Relaxed structures: YZr3C2S2

In YZr3C2S2, one C atom in 8 (next to 6 Zr) was replaced by N, Si or P. All runs used one cell of 32 atoms, in which the atoms and the lattice relaxed.

YZr3C2S2 (P3m1), relaxed in HSE06:
{"group": "P3m1", "cell": {"a": 3.462, "c": 12.37}, "sites": [["C", "1c", "2/3", "1/3", 0.1168], ["C", "1c", "2/3", "1/3", 0.6], ["S", "1a", 0, 0, 0.3564], ["S", "1b", "1/3", "2/3", 0.841], ["Y", "1a", 0, 0, 0.0001], ["Zr", "1a", 0, 0, 0.6975], ["Zr", "1b", "1/3", "2/3", 0.2099], ["Zr", "1b", "1/3", "2/3", 0.5028]]}

YZr3C2S2 (P3m1), relaxed in HSEsol:
{"group": "P3m1", "cell": {"a": 3.439, "c": 12.29}, "sites": [["C", "1c", "2/3", "1/3", 0.4], ["C", "1c", "2/3", "1/3", 0.8833], ["S", "1a", 0, 0, 0.6436], ["S", "1b", "1/3", "2/3", 0.1589], ["Y", "1a", 0, 0, 0.0002], ["Zr", "1a", 0, 0, 0.3021], ["Zr", "1b", "1/3", "2/3", 0.4977], ["Zr", "1b", "1/3", "2/3", 0.7897]]}

N substituting for C (next to 6 Zr) in YZr3C2S2 (P3m1), 1 in 8, relaxed in r2SCAN:
{"group": "P3m1", "cell": {"a": 6.953, "c": 12.389}, "sites": [["C", "1a", 0, 0, 0.8836], ["C", "3d", 0, 0.5, 0.8835], ["C", "3d", 0, 0.5, 0.3999], ["N", "1a", 0, 0, 0.3997], ["S", "1b", "1/3", "2/3", 0.1614], ["S", "1c", "2/3", "1/3", 0.641], ["S", "3d", 0.1662, 0.3324, 0.6429], ["S", "3d", 0.3324, 0.1662, 0.1596], ["Y", "1c", "2/3", "1/3", 0.9999], ["Y", "3d", 0.1667, 0.3333, 0], ["Zr", "1b", "1/3", "2/3", 0.498], ["Zr", "1b", "1/3", "2/3", 0.79], ["Zr", "1c", "2/3", "1/3", 0.3019], ["Zr", "3d", 0.1677, 0.3353, 0.3033], ["Zr", "3d", 0.3331, 0.1666, 0.79], ["Zr", "3d", 0.3348, 0.1674, 0.4964]]}

N substituting for C (next to 6 Zr) in YZr3C2S2 (P3m1), 1 in 8, relaxed in PBEsol:
{"group": "P3m1", "cell": {"a": 6.869, "c": 12.29}, "sites": [["C", "1a", 0, 0, 0.8837], ["C", "3d", 0, 0.5, 0.8835], ["C", "3d", 0, 0.5, 0.4001], ["N", "1a", 0, 0, 0.3998], ["S", "1b", "1/3", "2/3", 0.1613], ["S", "1c", "2/3", "1/3", 0.6414], ["S", "3d", 0.1663, 0.3325, 0.6432], ["S", "3d", 0.3326, 0.1663, 0.1594], ["Y", "1c", "2/3", "1/3", 0.0003], ["Y", "3d", 0.1667, 0.3334, 0.0004], ["Zr", "1b", "1/3", "2/3", 0.4989], ["Zr", "1b", "1/3", "2/3", 0.789], ["Zr", "1c", "2/3", "1/3", 0.3013], ["Zr", "3d", 0.167, 0.3341, 0.3025], ["Zr", "3d", 0.3332, 0.1666, 0.7889], ["Zr", "3d", 0.3334, 0.1667, 0.4975]]}

N substituting for C (next to 6 Zr) in YZr3C2S2 (P3m1), 1 in 8, relaxed in HSE06:
{"group": "P3m1", "cell": {"a": 6.911, "c": 12.352}, "sites": [["C", "1a", 0, 0, 0.8836], ["C", "3d", 0, 0.5, 0.8834], ["C", "3d", 0, 0.5, 0.3998], ["N", "1a", 0, 0, 0.3996], ["S", "1b", "1/3", "2/3", 0.1617], ["S", "1c", "2/3", "1/3", 0.6411], ["S", "3d", 0.1662, 0.3324, 0.6429], ["S", "3d", 0.3325, 0.1662, 0.1599], ["Y", "1c", "2/3", "1/3", 0.9996], ["Y", "3d", 0.1667, 0.3333, 0.9997], ["Zr", "1b", "1/3", "2/3", 0.4979], ["Zr", "1b", "1/3", "2/3", 0.79], ["Zr", "1c", "2/3", "1/3", 0.3021], ["Zr", "3d", 0.1677, 0.3354, 0.3035], ["Zr", "3d", 0.3331, 0.1666, 0.7899], ["Zr", "3d", 0.3348, 0.1674, 0.4963]]}

N substituting for C (next to 6 Zr) in YZr3C2S2 (P3m1), 1 in 8, relaxed in HSEsol:
{"group": "P3m1", "cell": {"a": 6.863, "c": 12.274}, "sites": [["C", "1a", 0, 0, 0.8836], ["C", "3d", 0, 0.5, 0.8835], ["C", "3d", 0, 0.5, 0.3999], ["N", "1a", 0, 0, 0.3995], ["S", "1b", "1/3", "2/3", 0.1615], ["S", "1c", "2/3", "1/3", 0.6412], ["S", "3d", 0.1662, 0.3325, 0.643], ["S", "3d", 0.3325, 0.1663, 0.1597], ["Y", "1c", "2/3", "1/3", 0], ["Y", "3d", 0.1667, 0.3334, 0], ["Zr", "1b", "1/3", "2/3", 0.4983], ["Zr", "1b", "1/3", "2/3", 0.7896], ["Zr", "1c", "2/3", "1/3", 0.3018], ["Zr", "3d", 0.1674, 0.3347, 0.3031], ["Zr", "3d", 0.3332, 0.1666, 0.7895], ["Zr", "3d", 0.3341, 0.1671, 0.4968]]}

Si substituting for C (next to 6 Zr) in YZr3C2S2 (P3m1), 1 in 8, relaxed in r2SCAN:
{"group": "P3m1", "cell": {"a": 7.06, "c": 12.448}, "sites": [["C", "1a", 0, 0, 0.8834], ["C", "3d", 0.0001, 0.5, 0.3995], ["C", "3d", 0.0003, 0.5002, 0.8833], ["S", "1b", "1/3", "2/3", 0.1505], ["S", "1c", "2/3", "1/3", 0.6512], ["S", "3d", 0.168, 0.336, 0.6454], ["S", "3d", 0.3347, 0.1673, 0.1573], ["Si", "1a", 0, 0, 0.4018], ["Y", "1c", "2/3", "1/3", 0], ["Y", "3d", 0.1656, 0.3312, 0.999], ["Zr", "1b", "1/3", "2/3", 0.4983], ["Zr", "1b", "1/3", "2/3", 0.791], ["Zr", "1c", "2/3", "1/3", 0.3006], ["Zr", "3d", 0.1786, 0.3573, 0.2971], ["Zr", "3d", 0.3325, 0.1662, 0.7909], ["Zr", "3d", 0.3604, 0.1802, 0.5026]]}

Si substituting for C (next to 6 Zr) in YZr3C2S2 (P3m1), 1 in 8, relaxed in PBEsol:
{"group": "P3m1", "cell": {"a": 6.976, "c": 12.337}, "sites": [["C", "1a", 0, 0, 0.8833], ["C", "3d", 0, 0.5, 0.3997], ["C", "3d", 0.0001, 0.5001, 0.8833], ["S", "1b", "1/3", "2/3", 0.1501], ["S", "1c", "2/3", "1/3", 0.6516], ["S", "3d", 0.1677, 0.3355, 0.6451], ["S", "3d", 0.3343, 0.1671, 0.1578], ["Si", "1a", 0, 0, 0.4018], ["Y", "1c", "2/3", "1/3", 0.0004], ["Y", "3d", 0.1657, 0.3313, 0.9993], ["Zr", "1b", "1/3", "2/3", 0.4995], ["Zr", "1b", "1/3", "2/3", 0.7899], ["Zr", "1c", "2/3", "1/3", 0.2999], ["Zr", "3d", 0.1787, 0.3574, 0.2959], ["Zr", "3d", 0.3323, 0.1661, 0.7899], ["Zr", "3d", 0.36, 0.18, 0.5042]]}

Si substituting for C (next to 6 Zr) in YZr3C2S2 (P3m1), 1 in 8, relaxed in HSE06:
{"group": "P3m1", "cell": {"a": 7.021, "c": 12.405}, "sites": [["C", "1a", 0, 0, 0.8835], ["C", "3d", 0, 0.5, 0.3993], ["C", "3d", 0.0004, 0.5002, 0.8832], ["S", "1b", "1/3", "2/3", 0.1508], ["S", "1c", "2/3", "1/3", 0.6511], ["S", "3d", 0.168, 0.3361, 0.6454], ["S", "3d", 0.3344, 0.1672, 0.1577], ["Si", "1a", 0, 0, 0.4021], ["Y", "1c", "2/3", "1/3", 0.9999], ["Y", "3d", 0.1655, 0.331, 0.9988], ["Zr", "1b", "1/3", "2/3", 0.4982], ["Zr", "1b", "1/3", "2/3", 0.7909], ["Zr", "1c", "2/3", "1/3", 0.3006], ["Zr", "3d", 0.1789, 0.3578, 0.2972], ["Zr", "3d", 0.3327, 0.1663, 0.7907], ["Zr", "3d", 0.3612, 0.1806, 0.5026]]}

Si substituting for C (next to 6 Zr) in YZr3C2S2 (P3m1), 1 in 8, relaxed in HSEsol:
{"group": "P3m1", "cell": {"a": 6.972, "c": 12.323}, "sites": [["C", "1a", 0, 0, 0.8835], ["C", "3d", 0, 0.5, 0.3994], ["C", "3d", 0.0004, 0.5002, 0.8833], ["S", "1b", "1/3", "2/3", 0.1505], ["S", "1c", "2/3", "1/3", 0.6513], ["S", "3d", 0.1679, 0.3359, 0.6453], ["S", "3d", 0.3343, 0.1672, 0.1577], ["Si", "1a", 0, 0, 0.402], ["Y", "1c", "2/3", "1/3", 0.0002], ["Y", "3d", 0.1655, 0.3311, 0.9991], ["Zr", "1b", "1/3", "2/3", 0.4987], ["Zr", "1b", "1/3", "2/3", 0.7905], ["Zr", "1c", "2/3", "1/3", 0.3003], ["Zr", "3d", 0.1787, 0.3575, 0.2966], ["Zr", "3d", 0.3326, 0.1663, 0.7903], ["Zr", "3d", 0.3607, 0.1804, 0.5033]]}

P substituting for C (next to 6 Zr) in YZr3C2S2 (P3m1), 1 in 8, relaxed in r2SCAN:
{"group": "P3m1", "cell": {"a": 7.047, "c": 12.425}, "sites": [["C", "1a", 0, 0, 0.8838], ["C", "3d", 0.0004, 0.5002, 0.8834], ["C", "3d", 0.5, 0, 0.3994], ["P", "1a", 0, 0, 0.4016], ["S", "1b", "1/3", "2/3", 0.1528], ["S", "1c", "2/3", "1/3", 0.649], ["S", "3d", 0.1677, 0.3354, 0.6448], ["S", "3d", 0.3342, 0.1671, 0.1579], ["Y", "1c", "2/3", "1/3", 0.9997], ["Y", "3d", 0.1656, 0.3312, 0.999], ["Zr", "1b", "1/3", "2/3", 0.499], ["Zr", "1b", "1/3", "2/3", 0.7909], ["Zr", "1c", "2/3", "1/3", 0.3002], ["Zr", "3d", 0.1783, 0.3567, 0.2982], ["Zr", "3d", 0.3322, 0.1661, 0.7906], ["Zr", "3d", 0.3592, 0.1796, 0.5017]]}

P substituting for C (next to 6 Zr) in YZr3C2S2 (P3m1), 1 in 8, relaxed in PBEsol:
{"group": "P3m1", "cell": {"a": 6.962, "c": 12.318}, "sites": [["C", "1a", 0, 0, 0.8837], ["C", "3d", 0.0002, 0.5001, 0.8834], ["C", "3d", 0.5, 0, 0.3997], ["P", "1a", 0, 0, 0.4016], ["S", "1b", "1/3", "2/3", 0.1525], ["S", "1c", "2/3", "1/3", 0.6495], ["S", "3d", 0.1675, 0.335, 0.6448], ["S", "3d", 0.334, 0.167, 0.1581], ["Y", "1c", "2/3", "1/3", 0.0001], ["Y", "3d", 0.1657, 0.3314, 0.9993], ["Zr", "1b", "1/3", "2/3", 0.5], ["Zr", "1b", "1/3", "2/3", 0.7898], ["Zr", "1c", "2/3", "1/3", 0.2996], ["Zr", "3d", 0.1778, 0.3556, 0.2973], ["Zr", "3d", 0.3321, 0.166, 0.7897], ["Zr", "3d", 0.3579, 0.1789, 0.5029]]}

P substituting for C (next to 6 Zr) in YZr3C2S2 (P3m1), 1 in 8, relaxed in HSE06:
{"group": "P3m1", "cell": {"a": 7.007, "c": 12.381}, "sites": [["C", "1a", 0, 0, 0.8838], ["C", "3d", 0.0006, 0.5003, 0.8833], ["C", "3d", 0.5, 0.0001, 0.3993], ["P", "1a", 0, 0, 0.4019], ["S", "1b", "1/3", "2/3", 0.1532], ["S", "1c", "2/3", "1/3", 0.6489], ["S", "3d", 0.1677, 0.3355, 0.6448], ["S", "3d", 0.334, 0.167, 0.1584], ["Y", "1c", "2/3", "1/3", 0.9996], ["Y", "3d", 0.1655, 0.3311, 0.9987], ["Zr", "1b", "1/3", "2/3", 0.499], ["Zr", "1b", "1/3", "2/3", 0.7908], ["Zr", "1c", "2/3", "1/3", 0.3002], ["Zr", "3d", 0.1784, 0.3568, 0.2984], ["Zr", "3d", 0.3324, 0.1662, 0.7904], ["Zr", "3d", 0.3596, 0.1798, 0.5017]]}

P substituting for C (next to 6 Zr) in YZr3C2S2 (P3m1), 1 in 8, relaxed in HSEsol:
{"group": "P3m1", "cell": {"a": 6.957, "c": 12.301}, "sites": [["C", "1a", 0, 0, 0.8838], ["C", "3d", 0.0005, 0.5003, 0.8833], ["C", "3d", 0.5, 0.0001, 0.3994], ["P", "1a", 0, 0, 0.4018], ["S", "1b", "1/3", "2/3", 0.1528], ["S", "1c", "2/3", "1/3", 0.6492], ["S", "3d", 0.1677, 0.3353, 0.6448], ["S", "3d", 0.3339, 0.1669, 0.1583], ["Y", "1c", "2/3", "1/3", 0.9999], ["Y", "3d", 0.1656, 0.3311, 0.999], ["Zr", "1b", "1/3", "2/3", 0.4994], ["Zr", "1b", "1/3", "2/3", 0.7903], ["Zr", "1c", "2/3", "1/3", 0.3], ["Zr", "3d", 0.1781, 0.3563, 0.2978], ["Zr", "3d", 0.3324, 0.1662, 0.79], ["Zr", "3d", 0.359, 0.1795, 0.5023]]}
